Relaxed structures from a DFT study of interstitial C in AlF3 (R-3c)

They can include metastable forms and reference structures, such as a clean host or a free molecule. Learned potentials proposed many of the starting structures, and made any amorphous part.

A periodic cell (Al38CF114, charge +3, atomic moments summing to 0.7 μB), relaxed in r2SCAN:
153
Lattice="0 0 -12.4844 7.326 9.8692 4.1615 12.21 -1.4099 -4.1615" pbc="T T T"
F 12.719 -0.107 -15.695
Al 12.27 1.223 -14.716
F 6.334 0.358 -13.478
F 11.212 0.383 -13.546
F 8.79 1.124 -13.47
F 13.578 1.122 -13.52
F 11.405 2.911 -13.362
Al 9.761 -0.006 -12.479
Al 4.883 0.051 -12.434
C 11.841 3.505 -12.26
F 12.678 2.764 -11.578
F 10.789 -1.047 -11.465
F 10.814 3.932 -11.511
F 15.563 3.877 -11.494
F 15.615 7.393 -11.469
F 18.092 8.107 -11.486
F 3.433 -0.301 -11.427
F 8.335 -0.317 -11.431
F 5.33 1.426 -11.4
F 10.198 1.45 -11.423
F 8.376 3.166 -11.425
F 5.913 3.902 -11.417
F 12.774 5.747 -11.383
Al 4.886 2.834 -10.392
Al 17.076 7.066 -10.423
Al 9.621 2.685 -10.254
Al 14.839 2.799 -10.264
Al 12.186 7.156 -10.264
F 1.99 0.029 -9.384
F 11.803 0.021 -9.396
F 13.631 1.832 -9.398
F 11.159 2.476 -9.374
F 9.37 4.204 -9.385
F 14.217 4.247 -9.446
F 4.418 4.26 -9.387
F 6.303 5.95 -9.375
F 11.186 5.977 -9.388
F 16.046 6.011 -9.386
F 8.749 6.687 -9.367
F 16.664 8.498 -9.401
F 6.853 -0.032 -9.318
F 8.697 1.614 -9.291
F 3.837 1.8 -9.342
F 6.293 2.475 -9.322
F 13.616 6.76 -9.293
F 11.723 8.531 -9.322
Al 2.425 1.416 -8.326
Al 7.249 1.368 -8.256
Al 12.204 1.394 -8.316
Al 4.891 5.624 -8.326
Al 9.751 5.64 -8.303
Al 14.66 5.654 -8.302
F 13.259 0.326 -7.341
F 3.419 0.369 -7.252
F 0.996 1.105 -7.301
F 10.765 1.058 -7.29
F 7.728 2.801 -7.274
F 12.613 2.803 -7.29
F 2.782 2.889 -7.279
F 5.842 4.541 -7.265
F 15.674 4.541 -7.327
F 10.781 4.575 -7.283
F 8.316 5.268 -7.3
F 13.233 5.261 -7.291
F 5.237 7.039 -7.294
F 10.198 7.05 -7.287
F 15.077 7.049 -7.258
F 8.325 8.745 -7.33
F 13.211 8.801 -7.266
F 8.286 0.316 -7.218
F 5.836 1.072 -7.235
Al 0.021 0.007 -6.27
Al 9.747 8.47 -6.261
Al 4.846 0.004 -6.218
Al 9.76 -0.011 -6.243
Al 7.312 4.215 -6.233
Al 12.208 4.213 -6.243
Al 14.65 8.468 -6.233
F 6.3 -0.356 -5.164
F 11.19 -0.373 -5.212
F 14.168 1.338 -5.215
F 9.364 1.383 -5.156
F 6.354 3.114 -5.176
F 11.194 3.166 -5.186
F 13.635 3.837 -5.196
F 8.756 3.897 -5.191
F 6.869 5.647 -5.239
F 11.837 5.63 -5.179
F 16.659 5.635 -5.208
F 8.743 7.4 -5.216
F 13.667 7.375 -5.165
F 18.567 7.391 -5.233
F 6.289 8.144 -5.234
F 16.111 8.14 -5.226
F 11.198 8.154 -5.227
F 4.455 1.395 -5.148
F 4.006 3.913 -5.136
Al 14.669 2.723 -4.244
Al 9.762 2.834 -4.159
Al 7.281 7.072 -4.209
Al 12.189 7.089 -4.21
Al 17.15 7.075 -4.224
Al 4.96 2.781 -4.089
F 15.19 4.155 -3.258
F 8.251 5.956 -3.174
F 10.741 6.727 -3.188
F 15.674 6.789 -3.169
F 7.749 8.469 -3.154
F 2.918 -0.032 -3.138
F 5.937 1.705 -3.075
F 10.833 1.787 -3.087
F 3.482 2.474 -3.104
F 8.372 2.502 -3.072
F 13.238 2.466 -3.079
F 5.384 4.212 -3.092
F 10.204 4.254 -3.083
F 5.87 6.731 -3.14
F 12.61 8.441 -3.089
F 17.521 8.46 -3.136
F 7.832 0.055 -3.05
F 13.238 5.99 -3.016
Al 14.871 5.538 -2.325
Al 9.651 5.7 -2.175
Al 2.457 1.367 -2.106
Al 4.898 5.635 -2.097
Al 7.355 1.448 -2.009
F 1.421 0.261 -1.125
F 3.875 4.508 -1.116
F 13.765 4.589 -1.149
F 16.1 5.343 -1.089
F 11.222 5.585 -1.115
F 9.293 7.084 -1.088
F 8.781 9.556 -1.058
F 3.872 1.093 -1.022
F 6.923 2.852 -1.007
F 8.812 4.61 -1.013
F 6.326 5.326 -1.026
F 14.031 7.009 -0.968
F 11.214 8.731 -1.045
F 16.04 8.753 -1.049
Al 12.778 5.874 -0.583
Al 7.327 4.256 0.011
Al 9.745 8.465 -0.012
Al 14.688 8.602 0.091
F 3.459 3.124 1.011
F 7.78 5.63 1.046
F 10.858 7.347 0.981
F 5.889 7.373 1.003
F 8.361 8.093 1.045
F 13.222 8.167 1.083
Al 7.318 7.019 2.064
F 6.847 8.407 3.079
Al 7.323 9.779 4.084

A periodic cell (Al16CF48, charge +4), relaxed in HSE06:
65
Lattice="-4.884 -8.4593 0 -9.768 0 0 -4.884 -2.8198 -8.323" pbc="T T T"
F -14.124 -9.912 -7.354
F -16.127 -8.232 -7.396
F -13.695 -7.287 -7.351
F -8.975 -7.127 -7.389
F -11.418 -5.676 -7.376
F -8.91 -4.221 -7.395
F -9.371 -9.817 -7.266
F -11.311 -8.145 -7.266
F -13.56 -3.848 -7.28
F -6.314 -3.271 -7.303
F -6.858 -5.754 -7.205
F -11.196 -3.131 -7.174
Al -14.659 -8.485 -6.431
Al -12.172 -4.403 -6.374
Al -9.842 -8.445 -6.253
Al -7.277 -4.29 -6.218
F -15.619 -9.655 -5.4
F -13.282 -8.669 -5.319
F -15.251 -7.205 -5.299
F -13.28 -5.353 -5.325
F -7.689 -2.786 -5.269
F -10.815 -9.463 -5.174
F -8.284 -8.85 -5.204
F -10.171 -7.021 -5.241
F -8.397 -5.239 -5.228
F -5.89 -4.649 -5.134
F -10.935 -4.529 -5.144
F -4.181 -2.81 -4.883
Al -12.346 -9.72 -4.333
Al -14.726 -5.897 -4.309
Al -16.811 -9.56 -4.19
Al -9.777 -5.632 -4.13
C -4.502 -2.837 -3.608
F -5.774 -2.712 -3.379
F -11.229 -2.405 -3.27
F -13.629 -6.687 -3.22
F -8.693 -6.723 -3.196
F -9.358 -4.203 -3.152
F -8.696 -1.787 -3.213
F -11.834 -8.526 -3.124
F -6.737 -8.344 -3.087
F -11.19 -6.022 -3.131
F -6.225 -5.929 -3.063
F -4.084 -3.968 -3.107
F -3.862 -1.796 -3.06
Al -12.242 -7.039 -2.11
Al -7.344 -7.013 -2.056
Al -9.698 -2.787 -2.125
F -8.404 -8.199 -1.124
F -13.278 -8.034 -1.06
F -7.903 -5.665 -1.087
F -12.668 -5.549 -1.116
F -10.693 -3.852 -1.108
F -8.23 -3.119 -1.077
F -10.134 -1.385 -1.111
F -10.845 -7.362 -1.044
F -5.99 -7.35 -0.949
F -5.83 -4 -0.95
F -3.352 -3.043 -0.915
F -5.448 -1.451 -0.916
Al -9.839 -8.385 -0.072
Al -7.401 -4.349 -0.101
Al -12.047 -4.237 -0.097
Al -4.905 -8.433 -0.027
Al -4.843 -2.855 -0.045

A periodic cell (Al16CF48, charge +3, net moment 1 μB), relaxed in HSE06:
65
Lattice="-4.884 -8.4593 0 -9.768 0 0 -4.884 -2.8198 -8.323" pbc="T T T"
Al -14.614 -11.237 -8.265
C -12.565 -7.823 -8.103
F -11.716 -8.526 -7.422
F -8.822 -7.492 -7.365
F -13.589 -7.403 -7.375
F -13.525 -3.947 -7.372
F -14.167 -9.833 -7.293
F -16.065 -8.207 -7.258
F -6.966 -5.734 -7.257
F -8.734 -3.895 -7.328
F -6.258 -3.276 -7.276
F -9.412 -9.888 -7.249
F -11.597 -5.601 -7.215
F -11.16 -3.183 -7.226
Al -7.31 -4.293 -6.241
Al -14.777 -8.647 -6.111
Al -9.556 -8.525 -6.121
Al -12.225 -4.216 -6.129
F -10.138 -7.081 -5.28
F -13.242 -5.439 -5.328
F -15.628 -9.83 -5.193
F -10.737 -9.482 -5.191
F -13.232 -8.818 -5.24
F -8.143 -8.796 -5.174
F -15.123 -7.19 -5.208
F -8.376 -5.283 -5.2
F -5.905 -4.696 -5.185
F -12.785 -2.852 -5.18
F -7.657 -2.838 -5.231
F -10.831 -4.565 -5.09
Al -14.64 -5.775 -4.217
Al -12.171 -1.534 -4.155
Al -7.325 -1.441 -4.194
Al -9.748 -5.667 -4.144
F -4.298 -4.34 -3.28
F -6.726 -8.627 -3.157
F -13.614 -6.789 -3.17
F -8.806 -1.824 -3.227
F -11.809 -8.573 -3.075
F -8.664 -6.765 -3.138
F -11.134 -6.114 -3.127
F -6.273 -6.053 -3.058
F -11.31 -2.666 -3.109
F -6.254 -2.528 -3.066
F -3.873 -1.674 -3.127
F -9.325 -4.298 -3.029
Al -4.651 -2.986 -2.318
Al -7.249 -7.281 -2.217
Al -12.205 -7.101 -2.096
Al -9.843 -2.826 -2.143
F -5.743 -3.942 -1.177
F -8.37 -8.175 -1.113
F -12.564 -5.653 -1.087
F -3.395 -3.175 -1.106
F -8.276 -2.901 -1.118
F -10.218 -1.395 -1.12
F -13.251 -8.112 -1.033
F -10.784 -7.492 -1.018
F -5.993 -7.39 -0.982
F -10.681 -3.886 -0.955
F -5.478 -1.54 -0.966
F -8.094 -5.602 -0.872
Al -6.723 -2.686 -0.566
Al -12.176 -4.286 -0.009
Al -9.779 -0.039 -0.005

A periodic cell (Al16CF48, charge +2), relaxed in HSE06:
65
Lattice="-4.884 -8.4593 0 -9.768 0 0 -4.884 -2.8198 -8.323" pbc="T T T"
Al -14.661 -2.854 -8.313
Al -9.778 -2.864 -8.278
C -12.435 -7.761 -8.134
F -11.714 -8.576 -7.369
F -13.605 -7.507 -7.405
F -8.849 -7.475 -7.388
F -14.212 -9.909 -7.301
F -16.078 -8.186 -7.275
F -6.976 -5.734 -7.258
F -8.767 -3.957 -7.329
F -13.561 -3.908 -7.318
F -6.287 -3.272 -7.288
F -9.406 -9.88 -7.243
F -11.179 -3.134 -7.198
F -11.527 -5.533 -7.109
Al -14.717 -8.604 -6.189
Al -7.327 -4.293 -6.249
Al -9.595 -8.505 -6.139
Al -12.215 -4.174 -6.124
F -13.216 -8.829 -5.254
F -10.152 -7.055 -5.279
F -13.231 -5.398 -5.314
F -7.688 -2.835 -5.268
F -15.633 -9.707 -5.192
F -10.734 -9.479 -5.196
F -8.181 -8.759 -5.177
F -15.07 -7.152 -5.236
F -8.379 -5.279 -5.185
F -5.92 -4.685 -5.201
F -12.747 -2.798 -5.164
F -10.826 -4.509 -5.031
Al -14.637 -5.734 -4.214
Al -7.323 -1.451 -4.205
Al -9.757 -5.645 -4.126
Al -12.161 -1.462 -4.138
F -4.285 -4.26 -3.335
F -8.823 -1.804 -3.272
F -13.616 -6.746 -3.159
F -6.241 -2.536 -3.183
F -11.837 -8.559 -3.107
F -6.769 -8.549 -3.127
F -8.692 -6.746 -3.122
F -11.137 -6.107 -3.112
F -6.28 -6.045 -3.068
F -11.266 -2.589 -3.103
F -3.866 -1.636 -3.107
F -9.306 -4.282 -3.009
Al -4.702 -2.927 -2.303
Al -7.296 -7.21 -2.138
Al -12.213 -7.116 -2.1
Al -9.794 -2.793 -2.127
F -5.643 -4.115 -1.334
F -8.207 -2.773 -1.173
F -8.404 -8.25 -1.112
F -10.802 -7.585 -1.055
F -12.537 -5.661 -1.084
F -3.371 -3.175 -1.133
F -10.214 -1.379 -1.105
F -13.276 -8.087 -1.035
F -5.989 -7.395 -0.967
F -10.664 -3.857 -0.958
F -8.016 -5.735 -0.853
F -5.569 -1.793 -0.905
Al -6.764 -3.207 -0.401
Al -12.172 -4.272 -0.035

A periodic cell (Al16CF48), relaxed in HSE06:
65
Lattice="-4.884 -8.4593 0 -9.768 0 0 -4.884 -2.8198 -8.323" pbc="T T T"
F -13.59 -3.993 -7.43
F -14.22 -9.871 -7.281
F -9.297 -9.869 -7.281
F -16.05 -8.111 -7.285
F -11.152 -8.136 -7.336
F -13.6 -7.404 -7.271
F -8.727 -7.391 -7.296
F -11.705 -5.701 -7.315
F -6.89 -5.642 -7.293
F -8.707 -3.867 -7.287
F -11.16 -3.186 -7.298
F -6.246 -3.194 -7.259
Al -9.744 -8.427 -6.253
Al -12.172 -4.33 -6.317
Al -14.632 -8.463 -6.238
Al -7.3 -4.243 -6.241
F -15.654 -9.511 -5.2
F -10.814 -9.427 -5.227
F -13.224 -8.814 -5.188
F -8.335 -8.703 -5.162
F -15.066 -7.084 -5.174
F -10.185 -7.016 -5.23
F -13.219 -5.4 -5.241
F -8.338 -5.287 -5.215
F -5.927 -4.673 -5.177
F -10.768 -4.591 -5.202
C -12.828 -2.82 -5.201
F -7.679 -2.821 -5.203
F -4.353 -2.816 -5.205
Al -12.185 -9.859 -4.163
Al -9.748 -5.639 -4.165
Al -7.288 -9.774 -4.084
Al -14.628 -5.674 -4.149
F -11.78 -8.46 -3.11
F -6.818 -8.402 -3.088
F -13.613 -6.71 -3.105
F -8.716 -6.7 -3.133
F -11.168 -5.991 -3.118
F -6.269 -5.965 -3.067
F -9.336 -4.232 -3.122
F -4.414 -4.23 -3.125
F -11.16 -2.456 -3.104
F -6.246 -2.448 -3.145
F -8.708 -1.777 -3.118
F -3.823 -1.648 -2.971
Al -12.178 -7.049 -2.077
Al -7.303 -7.028 -2.058
Al -9.741 -2.82 -2.08
Al -4.853 -2.809 -2.067
F -5.892 -3.906 -1.091
F -10.177 -1.389 -1.081
F -13.205 -8.097 -1.048
F -8.32 -8.108 -1.042
F -10.753 -7.402 -1.042
F -5.891 -7.375 -0.991
F -12.585 -5.64 -1.039
F -7.764 -5.641 -1.041
F -10.75 -3.881 -1.036
F -8.319 -3.173 -1.038
F -3.437 -3.184 -1.031
F -5.298 -1.433 -0.998
Al -7.303 -4.255 -0.023
Al -12.177 -4.232 -0.003
Al -9.737 -0.012 -0.012
Al -4.857 -0.004 0

A periodic cell (Al16CF48, charge -1, net moment 1 μB), relaxed in HSE06:
65
Lattice="-4.884 -8.4593 0 -9.768 0 0 -4.884 -2.8198 -8.323" pbc="T T T"
Al -14.605 -2.835 -8.302
F -13.617 -4.033 -7.454
F -14.215 -9.875 -7.283
F -9.324 -9.837 -7.308
F -16.05 -8.111 -7.288
F -11.143 -8.112 -7.323
F -13.606 -7.424 -7.284
F -8.728 -7.378 -7.307
F -11.74 -5.675 -7.297
F -6.886 -5.642 -7.303
F -8.692 -3.874 -7.291
F -11.139 -3.213 -7.336
F -6.265 -3.191 -7.269
Al -12.209 -4.264 -6.257
Al -14.635 -8.472 -6.23
Al -9.723 -8.434 -6.237
Al -7.29 -4.244 -6.24
F -13.219 -5.491 -5.255
F -15.609 -9.503 -5.178
F -10.831 -9.39 -5.22
F -13.211 -8.81 -5.189
F -15.073 -7.094 -5.173
F -10.192 -7.006 -5.231
F -8.326 -5.294 -5.215
F -5.946 -4.712 -5.184
F -10.725 -4.597 -5.224
C -12.825 -2.818 -5.201
F -7.675 -2.822 -5.203
F -4.462 -2.821 -5.201
F -8.337 -8.612 -5.146
Al -12.175 -9.86 -4.165
Al -14.606 -5.667 -4.165
Al -9.752 -5.63 -4.174
Al -7.326 -9.836 -4.145
F -11.777 -8.462 -3.1
F -6.853 -8.427 -3.106
F -13.615 -6.725 -3.094
F -8.723 -6.678 -3.119
F -11.169 -5.99 -3.116
F -6.26 -5.99 -3.081
F -4.441 -4.264 -3.094
F -9.333 -4.227 -3.12
F -6.266 -2.452 -3.134
F -11.14 -2.427 -3.065
F -8.693 -1.77 -3.114
F -3.85 -1.608 -2.947
Al -12.177 -7.05 -2.075
Al -7.292 -7.049 -2.074
Al -9.742 -2.808 -2.079
Al -4.837 -2.807 -2.1
F -10.741 -7.395 -1.053
F -5.884 -3.878 -1.077
F -10.165 -1.383 -1.074
F -13.193 -8.093 -1.035
F -8.318 -8.099 -1.034
F -5.882 -7.403 -1.005
F -12.58 -5.64 -1.04
F -7.718 -5.641 -1.04
F -10.739 -3.886 -1.027
F -8.319 -3.183 -1.046
F -3.425 -3.187 -1.043
F -5.286 -1.438 -1.006
Al -12.176 -4.231 -0.005
Al -7.291 -4.233 -0.006
Al -4.858 -0.015 -0.001

A periodic cell (Al16CF48, charge -2), relaxed in HSE06:
65
Lattice="-4.884 -8.4593 0 -9.768 0 0 -4.884 -2.8198 -8.323" pbc="T T T"
Al -12.242 -7.096 -8.295
Al -7.351 -7.033 -8.257
Al -9.81 -2.818 -8.287
F -13.726 -3.915 -7.404
F -11.216 -8.151 -7.292
F -16.086 -8.106 -7.281
F -8.767 -7.461 -7.276
F -11.878 -5.651 -7.343
F -11.281 -3.169 -7.332
F -6.371 -3.23 -7.255
F -14.285 -9.881 -7.226
F -9.434 -9.876 -7.244
F -13.65 -7.441 -7.213
F -8.831 -3.868 -7.222
F -7.063 -5.661 -7.125
Al -12.361 -4.23 -6.33
Al -14.691 -8.462 -6.194
Al -9.796 -8.43 -6.136
Al -7.449 -4.219 -6.129
F -11.013 -4.837 -5.442
F -12.841 -2.798 -5.412
F -15.821 -9.384 -5.258
F -13.4 -5.26 -5.271
F -10.801 -9.555 -5.157
F -10.277 -7.123 -5.216
F -15.106 -7.034 -5.181
F -7.614 -2.73 -5.19
F -8.393 -8.874 -5.123
F -13.292 -8.809 -5.111
F -8.573 -5.071 -5.052
F -6.019 -4.601 -5.108
F -9.871 -2.92 -4.647
Al -12.195 -9.82 -4.092
Al -4.945 -5.644 -4.13
Al -12.205 -1.567 -4.129
Al -10.131 -4.66 -3.962
C -11.032 -2.958 -3.416
F -13.591 -6.66 -3.157
F -11.732 -8.389 -3.099
F -6.307 -6.043 -3.065
F -11.146 -5.892 -3.059
F -4.507 -4.254 -3.078
F -6.295 -2.464 -3.079
F -3.897 -1.814 -3.062
F -6.924 -8.562 -3.036
F -8.781 -6.823 -3.037
F -8.583 -1.645 -2.906
F -8.918 -4.298 -2.741
Al -7.426 -7.11 -2.101
Al -12.168 -6.98 -2.092
Al -9.728 -2.769 -2.001
Al -4.905 -2.836 -2.038
F -13.27 -7.994 -1.04
F -10.797 -7.372 -0.997
F -5.977 -7.367 -1.007
F -7.769 -5.684 -0.967
F -12.611 -5.584 -1.043
F -5.935 -3.905 -1.034
F -3.491 -3.16 -0.976
F -5.328 -1.421 -1.001
F -10.253 -1.325 -1.042
F -8.353 -8.167 -0.931
F -10.786 -3.784 -0.842
F -8.381 -3.091 -0.85
Al -4.967 -8.408 -0.001

A periodic cell (Al16CF48, charge +3, net moment 1 μB), relaxed in DD-RSH-CAM:
65
Lattice="-4.884 -8.4593 0 -9.768 0 0 -4.884 -2.8198 -8.323" pbc="T T T"
Al -14.625 -11.233 -8.264
C -12.539 -7.832 -8.09
F -11.68 -8.477 -7.411
F -8.766 -7.61 -7.377
F -13.554 -7.465 -7.379
F -13.445 -3.848 -7.412
F -14.261 -9.814 -7.322
F -7.117 -5.739 -7.254
F -11.677 -5.571 -7.256
F -8.664 -3.778 -7.335
F -6.178 -3.415 -7.286
F -9.528 -9.911 -7.21
F -16.02 -8.106 -7.234
F -11.086 -3.231 -7.171
Al -7.311 -4.293 -6.246
Al -14.776 -8.647 -6.115
Al -9.557 -8.54 -6.116
Al -12.216 -4.219 -6.14
F -13.314 -5.35 -5.366
F -13.263 -8.922 -5.265
F -10.008 -7.065 -5.297
F -15.673 -9.748 -5.187
F -8.197 -8.893 -5.164
F -15.009 -7.217 -5.18
F -8.445 -5.145 -5.195
F -5.982 -4.829 -5.194
F -12.695 -2.876 -5.161
F -7.501 -2.831 -5.247
F -10.767 -9.377 -5.148
F -10.901 -4.673 -5.072
Al -14.636 -5.78 -4.227
Al -7.321 -1.442 -4.198
Al -9.743 -5.667 -4.142
Al -12.173 -1.547 -4.144
F -4.429 -4.316 -3.322
F -8.764 -1.93 -3.268
F -6.826 -8.635 -3.151
F -13.527 -6.666 -3.189
F -8.586 -6.673 -3.163
F -11.953 -8.585 -3.055
F -11.05 -6.246 -3.126
F -11.249 -2.592 -3.105
F -3.83 -1.768 -3.116
F -6.194 -6.162 -3.042
F -9.431 -4.314 -3.001
F -6.229 -2.442 -3.047
Al -4.679 -3 -2.311
Al -7.264 -7.288 -2.211
Al -12.2 -7.094 -2.097
Al -9.821 -2.821 -2.137
F -5.798 -3.879 -1.202
F -10.096 -1.361 -1.159
F -8.45 -8.104 -1.142
F -12.419 -5.637 -1.101
F -3.449 -3.281 -1.123
F -8.261 -2.925 -1.14
F -13.336 -7.963 -1.038
F -10.866 -7.596 -0.996
F -6.074 -7.476 -0.953
F -10.715 -3.766 -0.924
F -5.465 -1.55 -0.913
F -8.016 -5.622 -0.838
Al -6.74 -2.635 -0.587
Al -12.172 -4.284 -0.01
Al -9.781 -0.028 -0.007

A periodic cell (Al16CF48, charge +2), relaxed in DD-RSH-CAM:
65
Lattice="-4.884 -8.4593 0 -9.768 0 0 -4.884 -2.8198 -8.323" pbc="T T T"
Al -9.784 -2.851 -8.27
Al -14.658 -2.847 -8.313
C -12.409 -7.763 -8.117
F -11.666 -8.532 -7.352
F -13.557 -7.562 -7.405
F -8.796 -7.587 -7.398
F -14.312 -9.876 -7.334
F -16.026 -8.077 -7.252
F -7.12 -5.739 -7.257
F -13.488 -3.806 -7.343
F -8.702 -3.847 -7.343
F -6.209 -3.406 -7.298
F -9.512 -9.904 -7.206
F -11.619 -5.514 -7.132
F -11.105 -3.193 -7.148
Al -7.327 -4.294 -6.254
Al -14.715 -8.6 -6.188
Al -9.593 -8.52 -6.134
Al -12.211 -4.17 -6.127
F -13.249 -8.931 -5.285
F -10.029 -7.038 -5.3
F -13.302 -5.305 -5.342
F -7.54 -2.828 -5.288
F -15.678 -9.623 -5.189
F -10.768 -9.371 -5.159
F -8.231 -8.848 -5.162
F -14.953 -7.171 -5.209
F -8.449 -5.149 -5.186
F -5.996 -4.811 -5.203
F -12.661 -2.813 -5.143
F -10.898 -4.612 -5.012
Al -14.634 -5.733 -4.218
Al -7.321 -1.45 -4.215
Al -9.754 -5.645 -4.126
Al -12.161 -1.467 -4.128
F -4.404 -4.231 -3.375
F -8.78 -1.913 -3.312
F -13.536 -6.615 -3.164
F -6.205 -2.433 -3.175
F -11.984 -8.56 -3.104
F -6.864 -8.551 -3.122
F -8.614 -6.651 -3.14
F -11.055 -6.24 -3.112
F -11.215 -2.514 -3.098
F -3.817 -1.72 -3.087
F -6.204 -6.137 -3.046
F -9.421 -4.296 -2.987
Al -4.728 -2.936 -2.301
Al -7.3 -7.211 -2.133
Al -12.211 -7.114 -2.101
Al -9.779 -2.786 -2.129
F -5.723 -4.075 -1.392
F -8.204 -2.831 -1.2
F -8.478 -8.172 -1.137
F -12.381 -5.657 -1.087
F -3.436 -3.286 -1.144
F -10.089 -1.348 -1.142
F -13.351 -7.945 -1.036
F -10.883 -7.714 -1.047
F -6.064 -7.482 -0.938
F -10.704 -3.74 -0.934
F -5.551 -1.837 -0.867
F -7.936 -5.745 -0.818
Al -6.774 -3.195 -0.407
Al -12.168 -4.269 -0.035

A periodic cell (Al16CF48), relaxed in DD-RSH-CAM:
65
Lattice="-4.884 -8.4593 0 -9.768 0 0 -4.884 -2.8198 -8.323" pbc="T T T"
Al -9.741 -2.827 -8.321
F -13.523 -3.905 -7.458
F -14.349 -9.864 -7.294
F -9.398 -9.883 -7.267
F -15.976 -7.989 -7.287
F -11.09 -8.05 -7.336
F -8.658 -7.513 -7.293
F -11.809 -5.701 -7.315
F -7.022 -5.644 -7.281
F -8.635 -3.748 -7.287
F -11.095 -3.294 -7.281
F -6.183 -3.302 -7.27
F -13.529 -7.505 -7.25
Al -12.183 -4.326 -6.319
Al -14.633 -8.467 -6.234
Al -9.739 -8.436 -6.249
Al -7.291 -4.236 -6.241
F -10.071 -7.003 -5.25
F -13.276 -5.327 -5.263
F -15.731 -9.418 -5.216
F -10.85 -9.338 -5.214
F -13.284 -8.938 -5.189
F -14.956 -7.098 -5.153
F -8.399 -5.163 -5.212
F -5.966 -4.763 -5.189
F -10.846 -4.682 -5.187
C -12.827 -2.821 -5.201
F -7.54 -2.821 -5.202
F -4.335 -2.821 -5.203
F -8.392 -8.774 -5.139
Al -12.174 -9.866 -4.162
Al -14.623 -5.665 -4.154
Al -9.749 -5.634 -4.169
Al -7.299 -9.775 -4.084
F -8.644 -6.596 -3.154
F -11.905 -8.459 -3.12
F -6.926 -8.401 -3.088
F -13.542 -6.589 -3.11
F -11.091 -6.114 -3.117
F -6.207 -6.052 -3.068
F -9.464 -4.239 -3.107
F -4.513 -4.219 -3.137
F -11.094 -2.348 -3.123
F -6.182 -2.34 -3.134
F -8.635 -1.895 -3.115
F -3.756 -1.737 -2.947
Al -12.178 -7.05 -2.081
Al -7.301 -7.022 -2.062
Al -9.741 -2.816 -2.082
Al -4.851 -2.815 -2.064
F -13.276 -7.984 -1.06
F -8.394 -8.008 -1.064
F -5.958 -3.814 -1.099
F -10.064 -1.374 -1.103
F -10.825 -7.53 -1.043
F -5.96 -7.468 -0.98
F -12.441 -5.64 -1.041
F -7.657 -5.64 -1.04
F -10.826 -3.752 -1.037
F -8.395 -3.274 -1.015
F -3.509 -3.297 -1.02
F -5.18 -1.448 -0.979
Al -7.301 -4.259 -0.017
Al -12.179 -4.231 0
Al -9.735 -0.007 -0.016

A periodic cell (Al16CF48, charge -1, net moment 1 μB), relaxed in DD-RSH-CAM:
65
Lattice="-4.884 -8.4593 0 -9.768 0 0 -4.884 -2.8198 -8.323" pbc="T T T"
Al -14.606 -2.831 -8.314
Al -9.743 -2.836 -8.32
F -13.548 -3.941 -7.485
F -14.35 -9.87 -7.29
F -9.426 -9.857 -7.297
F -15.978 -7.991 -7.287
F -11.084 -8.029 -7.319
F -13.535 -7.522 -7.263
F -8.66 -7.504 -7.303
F -11.84 -5.68 -7.299
F -7.02 -5.643 -7.287
F -8.627 -3.753 -7.285
F -11.078 -3.322 -7.318
F -6.204 -3.299 -7.285
Al -12.213 -4.265 -6.267
Al -14.636 -8.471 -6.224
Al -9.721 -8.45 -6.234
Al -7.281 -4.234 -6.238
F -13.276 -5.409 -5.278
F -15.686 -9.403 -5.189
F -10.863 -9.313 -5.207
F -13.266 -8.928 -5.192
F -14.965 -7.101 -5.155
F -10.08 -6.999 -5.249
F -8.382 -5.172 -5.21
F -5.98 -4.789 -5.195
F -10.801 -4.698 -5.214
C -12.816 -2.821 -5.202
F -7.545 -2.82 -5.202
F -4.437 -2.822 -5.202
F -8.392 -8.69 -5.124
Al -12.164 -9.867 -4.165
Al -14.605 -5.651 -4.169
Al -9.751 -5.631 -4.179
Al -7.33 -9.836 -4.137
F -11.902 -8.459 -3.115
F -6.957 -8.422 -3.103
F -13.544 -6.598 -3.101
F -8.65 -6.58 -3.14
F -11.094 -6.111 -3.117
F -6.201 -6.073 -3.085
F -9.465 -4.233 -3.112
F -4.541 -4.246 -3.104
F -11.076 -2.321 -3.087
F -6.202 -2.344 -3.119
F -8.626 -1.89 -3.118
F -3.779 -1.702 -2.919
Al -12.177 -7.05 -2.08
Al -7.29 -7.043 -2.078
Al -9.743 -2.806 -2.083
Al -4.838 -2.811 -2.089
F -13.264 -7.983 -1.052
F -8.391 -7.997 -1.052
F -10.815 -7.521 -1.052
F -5.946 -3.79 -1.081
F -10.055 -1.373 -1.097
F -5.947 -7.492 -0.998
F -12.438 -5.64 -1.041
F -7.611 -5.64 -1.04
F -10.816 -3.759 -1.028
F -8.392 -3.285 -1.027
F -3.498 -3.298 -1.027
F -5.17 -1.448 -0.984
Al -12.178 -4.232 0
Al -7.291 -4.239 -0.002
